Relaxed structures from a DFT study of Pt on C's site in C (Fd-3m)

They can include metastable forms, forms that only their symmetry keeps from distorting, and reference structures, such as a clean host or a free molecule. Many lattices were held, and may come from another functional.

A supercell with the defect (63 C and 1 Pt atoms, charge +1, net moment 1 μB), relaxed in r2SCAN:
64
Lattice="0 0 7.1222 0 -7.1222 0 7.1222 0 0" pbc="T T T"
Pt 0.448 -6.677 0.445
C 4.009 -6.677 0.445
C 2.268 -4.857 0.431
C 0.448 -3.116 0.445
C 4.009 -3.116 0.445
C 5.75 -1.375 0.431
C 5.75 -4.857 0.459
C 2.268 -1.375 0.459
C 3.127 -5.789 1.333
C 1.336 -3.998 1.333
C 4.873 -3.98 1.339
C 3.145 -2.252 1.339
C 6.681 -2.234 1.333
C 4.891 -0.443 1.333
C 6.5 -5.607 1.515
C 1.518 -0.625 1.515
C 4.001 -4.893 2.229
C 2.232 -3.124 2.229
C 5.786 -3.108 2.229
C 4.016 -1.339 2.229
C 2.268 -6.691 2.265
C 5.75 -6.663 2.265
C 0.434 -4.857 2.265
C 0.462 -1.375 2.265
C 1.336 -5.789 3.124
C 4.873 -5.784 3.142
C 3.117 -4.008 3.114
C 6.676 -3.98 3.142
C 1.341 -2.252 3.142
C 4.901 -2.224 3.114
C 3.145 -0.449 3.142
C 6.681 -0.443 3.124
C 0.448 -6.677 4.006
C 4.009 -6.677 4.006
C 2.232 -4.893 3.998
C 5.786 -4.893 4.014
C 0.448 -3.116 4.006
C 4.009 -3.116 4.006
C 2.232 -1.339 4.014
C 5.785 -1.339 3.998
C 3.145 -5.784 4.87
C 6.681 -5.789 4.888
C 1.341 -3.98 4.87
C 4.901 -4.008 4.898
C 6.676 -2.252 4.87
C 3.117 -2.224 4.898
C 1.336 -0.443 4.888
C 4.873 -0.449 4.87
C 2.268 -6.663 5.747
C 5.75 -6.691 5.747
C 0.462 -4.857 5.747
C 0.434 -1.375 5.747
C 4.016 -4.893 5.783
C 2.232 -3.108 5.783
C 5.785 -3.124 5.783
C 4.001 -1.339 5.783
C 1.518 -5.607 6.497
C 6.5 -0.625 6.497
C 4.891 -5.789 6.679
C 3.145 -3.98 6.674
C 6.681 -3.998 6.679
C 4.873 -2.252 6.674
C 1.336 -2.234 6.679
C 3.127 -0.443 6.679

A supercell with the defect (215 C and 1 Pt atoms, charge +1, net moment 1 μB), relaxed in r2SCAN:
216
Lattice="0 0 10.6834 0 -10.6834 0 10.6834 0 0" pbc="T T T"
C 4.018 -10.241 0.442
C 7.559 -10.237 0.447
C 5.786 -8.454 0.445
C 2.268 -8.425 0.43
C 0.444 -6.668 0.447
C 4.02 -6.664 0.444
C 7.542 -6.651 0.449
C 2.229 -4.898 0.444
C 5.785 -4.895 0.446
C 9.345 -4.896 0.445
C 0.448 -3.127 0.442
C 4.025 -3.135 0.445
C 7.554 -3.13 0.444
C 9.315 -1.377 0.43
C 5.789 -1.339 0.444
Pt 0.387 -10.18 0.503
C 9.284 -8.394 0.468
C 2.277 -1.386 0.451
C 3.133 -9.352 1.332
C 6.669 -9.343 1.34
C 1.33 -7.552 1.337
C 4.898 -7.563 1.336
C 8.406 -7.515 1.344
C 3.119 -5.784 1.336
C 6.664 -5.774 1.337
C 10.234 -5.779 1.34
C 1.339 -4.013 1.337
C 4.904 -4.013 1.336
C 8.453 -4.008 1.336
C 3.156 -2.266 1.338
C 6.675 -2.229 1.336
C 10.242 -2.243 1.332
C 4.903 -0.449 1.337
C 8.442 -0.44 1.337
C 1.511 -0.62 1.468
C 9.994 -9.104 1.58
C 5.786 -10.238 2.229
C 4.01 -8.457 2.227
C 7.542 -8.444 2.239
C 2.227 -6.673 2.227
C 5.781 -6.671 2.229
C 9.335 -6.652 2.239
C 0.445 -4.896 2.229
C 4.009 -4.899 2.228
C 7.562 -4.891 2.229
C 2.236 -3.133 2.231
C 5.789 -3.119 2.228
C 9.347 -3.12 2.227
C 4.023 -1.346 2.231
C 7.563 -1.336 2.227
C 2.268 -10.253 2.259
C 9.284 -10.216 2.289
C 0.423 -8.394 2.289
C 0.46 -1.377 2.259
C 1.33 -9.346 3.131
C 4.898 -9.347 3.12
C 3.115 -7.568 3.116
C 6.664 -7.559 3.124
C 1.335 -5.782 3.122
C 4.894 -5.786 3.118
C 8.449 -5.774 3.124
C 3.121 -4.014 3.121
C 6.676 -4.004 3.118
C 10.237 -4.008 3.12
C 1.345 -2.258 3.146
C 4.904 -2.231 3.121
C 8.458 -2.224 3.116
C 3.149 -0.455 3.146
C 6.672 -0.444 3.122
C 10.237 -0.44 3.131
C 8.406 -9.339 3.168
C 10.23 -7.515 3.168
C 0.444 -10.237 4.015
C 4.02 -10.24 4.019
C 7.542 -10.235 4.032
C 2.227 -8.456 4.01
C 5.781 -8.454 4.012
C 9.335 -8.444 4.031
C 0.442 -6.651 4.032
C 4.005 -6.677 4.007
C 7.562 -6.672 4.012
C 2.229 -4.898 4.009
C 5.786 -4.896 4.008
C 9.344 -4.891 4.012
C 0.446 -3.13 4.019
C 4.01 -3.119 4.008
C 7.567 -3.115 4.007
C 2.234 -1.344 4.019
C 5.788 -1.338 4.009
C 9.346 -1.336 4.01
C 3.119 -9.347 4.899
C 6.664 -9.346 4.91
C 10.234 -9.343 4.905
C 1.335 -7.561 4.902
C 4.894 -7.565 4.897
C 8.449 -7.559 4.909
C 3.117 -5.787 4.896
C 6.674 -5.784 4.899
C 10.237 -5.774 4.91
C 1.337 -4.012 4.903
C 4.898 -4.007 4.898
C 8.456 -4.004 4.897
C 3.122 -2.231 4.902
C 6.677 -2.227 4.896
C 10.238 -2.229 4.899
C 1.338 -0.448 4.9
C 4.903 -0.447 4.903
C 8.451 -0.444 4.902
C 2.229 -10.239 5.785
C 5.785 -10.237 5.789
C 9.345 -10.238 5.788
C 0.445 -8.454 5.788
C 4.009 -8.456 5.785
C 7.562 -8.454 5.793
C 2.229 -6.674 5.785
C 5.786 -6.676 5.788
C 9.344 -6.671 5.793
C 0.444 -4.895 5.789
C 4.008 -4.897 5.786
C 7.566 -4.896 5.788
C 2.229 -3.12 5.787
C 5.787 -3.118 5.786
C 9.346 -3.119 5.785
C 0.446 -1.339 5.785
C 4.011 -1.339 5.787
C 7.565 -1.338 5.785
C 1.339 -9.346 6.671
C 4.904 -9.348 6.67
C 8.453 -9.347 6.675
C 3.121 -7.563 6.67
C 6.676 -7.565 6.679
C 10.237 -7.563 6.675
C 1.337 -5.781 6.671
C 4.898 -5.786 6.676
C 8.456 -5.786 6.679
C 3.118 -4.007 6.676
C 6.676 -4.007 6.676
C 10.238 -4.013 6.67
C 1.337 -2.232 6.671
C 4.897 -2.228 6.676
C 8.453 -2.231 6.67
C 3.122 -0.447 6.671
C 6.671 -0.447 6.671
C 10.237 -0.449 6.671
C 4.025 -10.239 7.548
C 0.445 -3.135 7.548
C 0.448 -10.241 7.556
C 7.554 -10.24 7.554
C 2.236 -8.452 7.551
C 5.789 -8.456 7.564
C 9.347 -8.457 7.564
C 0.446 -6.664 7.554
C 4.01 -6.675 7.564
C 7.567 -6.677 7.569
C 2.229 -4.897 7.563
C 5.787 -4.897 7.566
C 9.346 -4.899 7.564
C 4.008 -3.118 7.565
C 7.566 -3.119 7.564
C 2.23 -1.34 7.559
C 5.787 -1.339 7.563
C 9.343 -1.346 7.551
C 10.242 -9.352 8.44
C 3.156 -9.345 8.418
C 1.345 -7.537 8.425
C 10.236 -2.266 8.418
C 8.427 -0.455 8.425
C 1.339 -0.449 8.437
C 6.675 -9.347 8.454
C 4.904 -7.563 8.452
C 8.458 -7.568 8.459
C 3.122 -5.781 8.452
C 6.677 -5.787 8.457
C 10.238 -5.784 8.454
C 1.337 -4.012 8.452
C 4.897 -4.007 8.455
C 8.453 -4.014 8.452
C 3.119 -2.228 8.455
C 6.672 -2.231 8.452
C 4.903 -0.447 8.452
C 9.315 -10.253 9.306
C 2.277 -10.232 9.297
C 5.789 -10.239 9.344
C 4.023 -8.452 9.338
C 7.563 -8.456 9.347
C 0.46 -8.425 9.306
C 2.234 -6.664 9.34
C 5.788 -6.674 9.345
C 9.346 -6.673 9.347
C 0.446 -4.898 9.344
C 4.011 -4.897 9.344
C 7.565 -4.898 9.345
C 2.23 -3.124 9.343
C 5.787 -3.12 9.344
C 9.343 -3.133 9.338
C 0.439 -1.386 9.297
C 4.015 -1.34 9.343
C 7.555 -1.344 9.34
C 1.511 -9.216 10.063
C 10.106 -0.621 10.063
C 4.903 -9.346 10.235
C 8.442 -9.346 10.244
C 6.672 -7.561 10.239
C 10.237 -7.552 10.244
C 3.149 -7.537 10.229
C 1.338 -5.783 10.236
C 4.903 -5.781 10.237
C 8.451 -5.782 10.239
C 3.122 -4.012 10.236
C 6.671 -4.012 10.237
C 10.237 -4.013 10.235
C 8.427 -2.258 10.229
C 1.339 -2.246 10.235
C 4.903 -2.232 10.236
C 3.137 -0.449 10.235
C 6.674 -0.448 10.236

A supercell with the defect (63 C and 1 Pt atoms, charge +1, net moment 1 μB), relaxed in HSE06 with r2SCAN's correction to the forces for the k-mesh:
64
Lattice="0 0 7.0868 0 -7.0868 0 7.0868 0 0" pbc="T T T"
Pt 0.439 -6.64 0.448
C 3.985 -6.643 0.444
C 2.253 -4.832 0.432
C 0.442 -3.1 0.444
C 3.985 -3.099 0.444
C 5.718 -1.367 0.432
C 5.716 -4.83 0.457
C 2.254 -1.368 0.456
C 3.106 -5.757 1.33
C 1.324 -3.976 1.33
C 4.843 -3.957 1.335
C 3.124 -2.238 1.335
C 6.643 -2.22 1.33
C 4.861 -0.439 1.33
C 6.459 -5.573 1.514
C 1.507 -0.621 1.51
C 3.978 -4.867 2.22
C 2.218 -3.107 2.22
C 5.753 -3.092 2.22
C 3.992 -1.332 2.22
C 2.253 -6.655 2.255
C 5.716 -6.631 2.257
C 0.43 -4.83 2.257
C 0.454 -1.367 2.255
C 1.324 -5.757 3.112
C 4.843 -5.752 3.13
C 3.096 -3.985 3.102
C 6.638 -3.957 3.13
C 1.33 -2.238 3.129
C 4.871 -2.211 3.102
C 3.124 -0.444 3.129
C 6.643 -0.439 3.112
C 0.442 -6.643 3.988
C 3.985 -6.643 3.988
C 2.218 -4.867 3.981
C 5.753 -4.867 3.995
C 0.442 -3.099 3.988
C 3.985 -3.1 3.988
C 2.218 -1.332 3.994
C 5.753 -1.332 3.981
C 3.124 -5.752 4.849
C 1.33 -3.958 4.849
C 6.638 -2.238 4.849
C 4.844 -0.444 4.849
C 6.643 -5.757 4.867
C 4.871 -3.985 4.877
C 3.097 -2.211 4.876
C 1.325 -0.439 4.867
C 5.718 -6.655 5.72
C 2.254 -6.631 5.719
C 0.454 -4.832 5.72
C 0.43 -1.368 5.719
C 3.992 -4.868 5.756
C 2.218 -3.093 5.755
C 5.753 -3.107 5.756
C 3.979 -1.332 5.755
C 1.507 -5.577 6.466
C 6.463 -0.621 6.466
C 4.861 -5.757 6.649
C 3.124 -3.958 6.643
C 6.643 -3.976 6.649
C 1.325 -2.22 6.648
C 4.844 -2.238 6.643
C 3.106 -0.439 6.648

A supercell with the defect (63 C and 1 Pt atoms, charge +1, net moment 1 μB), relaxed in PBEsol with r2SCAN's correction to the forces for the k-mesh:
64
Lattice="0 0 7.1099 0 -7.1099 0 7.1099 0 0" pbc="T T T"
Pt 0.4 -6.773 0.337
C 2.265 -4.833 0.445
C 3.997 -3.117 0.449
C 5.713 -1.39 0.435
C 4 -6.658 0.452
C 5.764 -4.858 0.454
C 0.445 -3.102 0.452
C 2.255 -1.353 0.469
C 3.119 -5.768 1.343
C 1.339 -3.978 1.34
C 4.875 -3.981 1.344
C 3.13 -2.236 1.348
C 6.663 -2.224 1.338
C 4.88 -0.44 1.335
C 6.585 -5.644 1.466
C 1.496 -0.568 1.547
C 4.001 -4.881 2.229
C 2.227 -3.107 2.235
C 5.778 -3.106 2.228
C 4.006 -1.33 2.232
C 2.265 -6.665 2.277
C 5.764 -6.656 2.252
C 0.454 -4.856 2.255
C 0.456 -1.361 2.273
C 1.339 -5.77 3.132
C 4.875 -5.766 3.13
C 3.112 -3.993 3.118
C 6.664 -3.982 3.129
C 1.334 -2.24 3.144
C 4.887 -2.218 3.112
C 3.134 -0.439 3.144
C 6.668 -0.44 3.129
C 0.445 -6.659 4.008
C 3.997 -6.661 3.993
C 2.227 -4.876 4.003
C 5.778 -4.882 4.005
C 0.444 -3.119 3.991
C 4 -3.106 4.005
C 2.224 -1.33 4.013
C 5.768 -1.336 3.991
C 3.13 -5.763 4.875
C 6.663 -5.772 4.887
C 1.334 -3.967 4.87
C 4.887 -3.998 4.893
C 6.657 -2.259 4.852
C 3.103 -2.214 4.896
C 1.326 -0.437 4.89
C 4.844 -0.44 4.853
C 5.713 -6.675 5.72
C 0.456 -4.837 5.75
C 0.428 -1.387 5.724
C 2.255 -6.642 5.757
C 4.006 -4.878 5.78
C 2.224 -3.097 5.78
C 5.768 -3.12 5.775
C 3.982 -1.333 5.777
C 6.381 -0.699 6.411
C 1.496 -5.563 6.542
C 4.88 -5.776 6.67
C 3.134 -3.967 6.671
C 6.668 -3.982 6.671
C 4.844 -2.257 6.671
C 1.326 -2.221 6.674
C 3.114 -0.431 6.679
